Sn2NbSe3Te3 (P3m1)

This crystal was built from Hf2VSe3Te3 (P3m1; itself made from HfSe2 by substitution) by replacing Hf by Sn, then replacing V by Nb.

GPAW relaxed the cell in PBE+D3(BJ), with GPAW's PBE PAW data sets, plane waves to 550 eV, Gaussian smearing of 0.1 eV, D3(BJ) dispersion. A copy was also relaxed with optB88-vdW (VASP).

Computing times, on virtual CPUs of a shared server
Method | k-points | One run
PBE+D3(BJ) (GPAW) | 10×10×2 | 3.7 min on 2 CPUs
optB88-vdW (VASP) | 10×10×2 | not given
r2SCAN+rVV10 (VASP) | 10×10×2 | not given
One run is the wall time to compute the 9-atom cell from scratch, at fixed geometry with those k-points, plus any analysis of its bands, orbitals and charges, which differs between methods.

The density of states is a broadened average over interpolated bands, and can be 20% or more from the value at the Fermi level itself.

Property | PBE+D3(BJ) | optB88-vdW
Formation energy (eV/atom) | −0.304 | −0.290
Volume per atom (Å³) | 25.94 | 27.92
Density of states at E_F (states/eV per atom) | 0.60 | 0.65

It has no band gap in PBE+D3(BJ), and the states at the Fermi level are mainly Nb d and Te p.

data_Sn2NbSe3Te3
_symmetry_space_group_name_H-M 'P3m1'
_symmetry_Int_Tables_number 156
_cell_length_a 3.781
_cell_length_b 3.781
_cell_length_c 18.851
_cell_angle_alpha 90
_cell_angle_beta 90
_cell_angle_gamma 120
loop_
_atom_site_label
_atom_site_fract_x
_atom_site_fract_y
_atom_site_fract_z
Nb1 0 0 0.6762
Se1 0.3333 0.6667 0.432
Se2 0.6667 0.3333 0.898
Se3 0.3333 0.6667 0.7552
Te1 0.6667 0.3333 0.2409
Te2 0.3333 0.6667 0.0884
Te3 0.6667 0.3333 0.5801
Sn1 0 0 0.9835
Sn2 0 0 0.3456